Relaxed structures: HfTiS4

A uniaxial stress strained HfTiS4 along [0001]. Positive strain is tensile. The atoms and the rest of the lattice relaxed, so that the only stress is the imposed one.

HfTiS4 (P-3m1), relaxed in optB88-vdW (CP2K):
{"group": "P-3m1", "cell": {"a": 3.536, "c": 11.548}, "sites": [["Hf", "1a", 0, 0, 0], ["S", "2d", "1/3", "2/3", 0.1292], ["S", "2d", "1/3", "2/3", 0.619], ["Ti", "1b", 0, 0, 0.5]]}

HfTiS4 (P-3m1), -1.2% uniaxial strain along [0001], relaxed in PBE+D3(BJ) (VASP):
{"group": "P-3m1", "cell": {"a": 3.496, "c": 11.137}, "sites": [["Hf", "1a", 0, 0, 0], ["S", "2d", "1/3", "2/3", 0.1345], ["S", "2d", "1/3", "2/3", 0.6228], ["Ti", "1b", 0, 0, 0.5]]}

HfTiS4 (P-3m1), -1.2% uniaxial strain along [0001], relaxed in r2SCAN+rVV10 (VASP):
{"group": "P-3m1", "cell": {"a": 3.531, "c": 11.441}, "sites": [["Hf", "1a", 0, 0, 0], ["S", "2d", "1/3", "2/3", 0.1288], ["S", "2d", "1/3", "2/3", 0.6185], ["Ti", "1b", 0, 0, 0.5]]}

HfTiS4 (P-3m1), -1.2% uniaxial strain along [0001], relaxed in optB88-vdW (CP2K):
{"group": "P-3m1", "cell": {"a": 3.539, "c": 11.411}, "sites": [["Hf", "1a", 0, 0, 0], ["S", "2d", "1/3", "2/3", 0.1304], ["S", "2d", "1/3", "2/3", 0.62], ["Ti", "1b", 0, 0, 0.5]]}

HfTiS4 (P-3m1), +1.2% uniaxial strain along [0001], relaxed in PBE+D3(BJ) (VASP):
{"group": "P-3m1", "cell": {"a": 3.491, "c": 11.408}, "sites": [["Hf", "1a", 0, 0, 0], ["S", "2d", "1/3", "2/3", 0.1318], ["S", "2d", "1/3", "2/3", 0.6206], ["Ti", "1b", 0, 0, 0.5]]}

HfTiS4 (P-3m1), +1.2% uniaxial strain along [0001], relaxed in r2SCAN+rVV10 (VASP):
{"group": "P-3m1", "cell": {"a": 3.527, "c": 11.719}, "sites": [["Hf", "1a", 0, 0, 0], ["S", "2d", "1/3", "2/3", 0.1263], ["S", "2d", "1/3", "2/3", 0.6162], ["Ti", "1b", 0, 0, 0.5]]}

HfTiS4 (P-3m1), +1.2% uniaxial strain along [0001], relaxed in optB88-vdW (CP2K):
{"group": "P-3m1", "cell": {"a": 3.533, "c": 11.688}, "sites": [["Hf", "1a", 0, 0, 0], ["S", "2d", "1/3", "2/3", 0.1279], ["S", "2d", "1/3", "2/3", 0.6179], ["Ti", "1b", 0, 0, 0.5]]}

HfTiS4 (P-3m1), +2.4% uniaxial strain along [0001], relaxed in PBE+D3(BJ) (VASP):
{"group": "P-3m1", "cell": {"a": 3.49, "c": 11.543}, "sites": [["Hf", "1a", 0, 0, 0], ["S", "2d", "1/3", "2/3", 0.1305], ["S", "2d", "1/3", "2/3", 0.6195], ["Ti", "1b", 0, 0, 0.5]]}

HfTiS4 (P-3m1), +2.4% uniaxial strain along [0001], relaxed in r2SCAN+rVV10 (VASP):
{"group": "P-3m1", "cell": {"a": 3.525, "c": 11.858}, "sites": [["Hf", "1a", 0, 0, 0], ["S", "2d", "1/3", "2/3", 0.1249], ["S", "2d", "1/3", "2/3", 0.615], ["Ti", "1b", 0, 0, 0.5]]}

HfTiS4 (P-3m1), +2.4% uniaxial strain along [0001], relaxed in optB88-vdW (CP2K):
{"group": "P-3m1", "cell": {"a": 3.531, "c": 11.826}, "sites": [["Hf", "1a", 0, 0, 0], ["S", "2d", "1/3", "2/3", 0.1266], ["S", "2d", "1/3", "2/3", 0.6167], ["Ti", "1b", 0, 0, 0.5]]}

HfTiS4 (P-3m1), +2.4% uniaxial strain along [0001], other dimensions held, relaxed in PBE+D3(BJ) (VASP):
{"group": "P-3m1", "cell": {"a": 3.493, "c": 11.543}, "sites": [["Hf", "1a", 0, 0, 0], ["S", "2d", "1/3", "2/3", 0.1304], ["S", "2d", "1/3", "2/3", 0.6193], ["Ti", "1b", 0, 0, 0.5]]}

HfTiS4 (P-3m1), +2.4% uniaxial strain along [0001], other dimensions held, relaxed in r2SCAN+rVV10 (VASP):
{"group": "P-3m1", "cell": {"a": 3.528, "c": 11.858}, "sites": [["Hf", "1a", 0, 0, 0], ["S", "2d", "1/3", "2/3", 0.1248], ["S", "2d", "1/3", "2/3", 0.6149], ["Ti", "1b", 0, 0, 0.5]]}

HfTiS4 (P-3m1), +2.4% uniaxial strain along [0001], other dimensions held, relaxed in optB88-vdW (CP2K):
{"group": "P-3m1", "cell": {"a": 3.536, "c": 11.826}, "sites": [["Hf", "1a", 0, 0, 0], ["S", "2d", "1/3", "2/3", 0.1264], ["S", "2d", "1/3", "2/3", 0.6166], ["Ti", "1b", 0, 0, 0.5]]}
